Orthorhombic EuAu5Si3 from first principles

The starting structure is that of EuNi5P3 (Cmcm), with P replaced by Si, and Ni replaced by Au.

VASP relaxed the atoms and the lattice in PBE+U, with PBE PAW potentials (Si, Eu, Au), a 520 eV cutoff, Gaussian smearing of 0.1 eV, U = 6 eV on Eu f and 7×7×2 k-points along the computed cell's own vectors. The spins are collinear and spin–orbit coupling is left out, so no moment has an orbital part. An atom's moment is the part within a sphere round it, so the atoms' moments needn't add up to the cell's. In a test, a search of spin orders like the one below ended with antiparallel spins for three in four known antiferromagnets, and with parallel ones for seven in eight ferromagnets.

Computing times, on virtual CPUs of a shared Intel Xeon server
Method | k-points | Work | Runs | Total CPU time
PBE+U (VASP) | 7×7×2 | 1 cell of 18 atoms, relaxed | 7 | 32 h
A total includes any relaxation, mostly from another method's geometry, and further runs for band edges, spin states, other properties or references, whose cells and meshes can differ.

A machine-learned potential finds that the relaxed structure, once disturbed, distorts and gains about 16 meV per atom or more. The PBE+U formation energy is against the pure elements, each relaxed by the same method, and has no fitted corrections. In a test on known compounds, such values lay typically 0.05 eV per atom from measured enthalpies, and over 0.18 in one case of ten. It doesn't show whether the crystal is stable against other compounds.

The crystal is orthorhombic (Cmcm). Its 18-atom cell in POSCAR format:
EuAu5Si3
1.0
2.0496 -6.5291 0
2.0496 6.5291 0
0 0 13.5621
Si Eu Au
6 2 10
Direct
0.1167 0.8833 0.25
0.3863 0.6137 0.4688
0.3863 0.6137 0.0312
0.6137 0.3863 0.9688
0.6137 0.3863 0.5312
0.8833 0.1167 0.75
0.1574 0.8426 0.75
0.8426 0.1574 0.25
0.4602 0.5398 0.6504
0.4602 0.5398 0.8496
0.2158 0.7842 0.4049
0.5398 0.4602 0.3496
0.7842 0.2158 0.9049
0.5398 0.4602 0.1504
0.2158 0.7842 0.0951
0 0 0.5
0 0 0
0.7842 0.2158 0.5951

Spin moments in μB, in the same order of atoms:
PBE+U: 0.00 0.00 0.00 0.00 0.00 0.00 6.74 −6.74 0.00 0.00 0.01 0.00 −0.01 0.00 0.01 0.00 0.00 −0.01

Net spin moment of the 18-atom cell: PBE+U gives 0.00 μB
Formation energy: PBE+U gives −0.261 eV/atom
Volume: PBE+U gives 20.17 Å³ per atom

In PBE+U the state given has antiparallel spins that cancel, and no gap or one of under 0.1 eV. Its spins started with sizes of 7 μB on Eu. The crystal was first relaxed from a start with parallel spins, and one other pattern of signs was then tried at that geometry. That lay 1 meV per atom of Eu below the first state, so it was relaxed in its turn and is the one given. The first had parallel spins, with a net moment of 14.11 μB for this cell. So small a difference leaves the true order open. The relaxation kept the symmetry of the atoms and their starting spins. Any distortions of under 0.02 Å were then averaged out.